Relaxed structures: IrPtGeSi

Biaxial strain was applied to IrPtGeSi in the (001) plane. Positive strain is tensile. Indices refer to the conventional cell of the ordered crystal (Pm). The atoms and the rest of the lattice relaxed, so that the only stress is the imposed one.

IrPtGeSi (Pm), relaxed in PBE (VASP):
{"group": "Pm", "cell": {"a": 5.541, "b": 3.639, "c": 6.213, "beta": 90.04}, "sites": [["Ge", "1a", 0.6895, 0, 0.9066], ["Ge", "1b", 0.3179, 0.5, 0.075], ["Ir", "1b", 0.0028, 0.5, 0.7839], ["Ir", "1b", 0.4989, 0.5, 0.6905], ["Pt", "1a", 0.4952, 0, 0.315], ["Pt", "1a", 0.9914, 0, 0.2115], ["Si", "1a", 0.1874, 0, 0.5905], ["Si", "1b", 0.8169, 0.5, 0.427]]}

IrPtGeSi (Pm), -3% biaxial strain in the (001) plane, relaxed in PBE (VASP):
{"group": "Pm", "cell": {"a": 5.375, "b": 3.53, "c": 6.411, "beta": 90.57}, "sites": [["Ge", "1a", 0.6905, 0, 0.9131], ["Ge", "1b", 0.3169, 0.5, 0.0683], ["Ir", "1b", 0.001, 0.5, 0.782], ["Ir", "1b", 0.4978, 0.5, 0.6893], ["Pt", "1a", 0.4961, 0, 0.3136], ["Pt", "1a", 0.993, 0, 0.2158], ["Si", "1a", 0.1888, 0, 0.586], ["Si", "1b", 0.8158, 0.5, 0.4319]]}

IrPtGeSi (Pm), -1.5% biaxial strain in the (001) plane, relaxed in PBE (VASP):
{"group": "Pm", "cell": {"a": 5.458, "b": 3.585, "c": 6.309, "beta": 90.29}, "sites": [["Ge", "1a", 0.69, 0, 0.9098], ["Ge", "1b", 0.3176, 0.5, 0.0715], ["Ir", "1b", 0.0016, 0.5, 0.7831], ["Ir", "1b", 0.4981, 0.5, 0.6898], ["Pt", "1a", 0.4958, 0, 0.3142], ["Pt", "1a", 0.9924, 0, 0.2137], ["Si", "1a", 0.1882, 0, 0.5884], ["Si", "1b", 0.8164, 0.5, 0.4295]]}

IrPtGeSi (Pm), +1.5% biaxial strain in the (001) plane, relaxed in PBE (VASP):
{"group": "Pm", "cell": {"a": 5.624, "b": 3.694, "c": 6.124, "beta": 90.23}, "sites": [["Ge", "1a", 0.689, 0, 0.0964], ["Ge", "1b", 0.3179, 0.5, 0.9214], ["Ir", "1b", 0.0046, 0.5, 0.2158], ["Ir", "1b", 0.5005, 0.5, 0.3087], ["Pt", "1a", 0.4942, 0, 0.6839], ["Pt", "1a", 0.99, 0, 0.7906], ["Si", "1a", 0.1863, 0, 0.4079], ["Si", "1b", 0.8176, 0.5, 0.5754]]}

IrPtGeSi (Pm), +3% biaxial strain in the (001) plane, relaxed in PBE (VASP):
{"group": "Pm", "cell": {"a": 5.707, "b": 3.749, "c": 6.036, "beta": 90.49}, "sites": [["Ge", "1a", 0.6887, 0, 0.0996], ["Ge", "1b", 0.3179, 0.5, 0.9175], ["Ir", "1b", 0.0071, 0.5, 0.2156], ["Ir", "1b", 0.5027, 0.5, 0.3078], ["Pt", "1a", 0.4926, 0, 0.6826], ["Pt", "1a", 0.988, 0, 0.7925], ["Si", "1a", 0.1844, 0, 0.4067], ["Si", "1b", 0.8185, 0.5, 0.5777]]}

IrPtGeSi (Pm), +3% biaxial strain in the (001) plane, other dimensions held, relaxed in PBE (VASP):
{"group": "Pm", "cell": {"a": 5.707, "b": 3.749, "c": 6.213, "beta": 90.04}, "sites": [["Ge", "1a", 0.6934, 0, 0.9008], ["Ge", "1b", 0.3167, 0.5, 0.0789], ["Ir", "1b", 0.0102, 0.5, 0.7791], ["Ir", "1b", 0.5056, 0.5, 0.6938], ["Pt", "1a", 0.4878, 0, 0.3175], ["Pt", "1a", 0.9829, 0, 0.2123], ["Si", "1a", 0.1889, 0, 0.5926], ["Si", "1b", 0.8145, 0.5, 0.425]]}
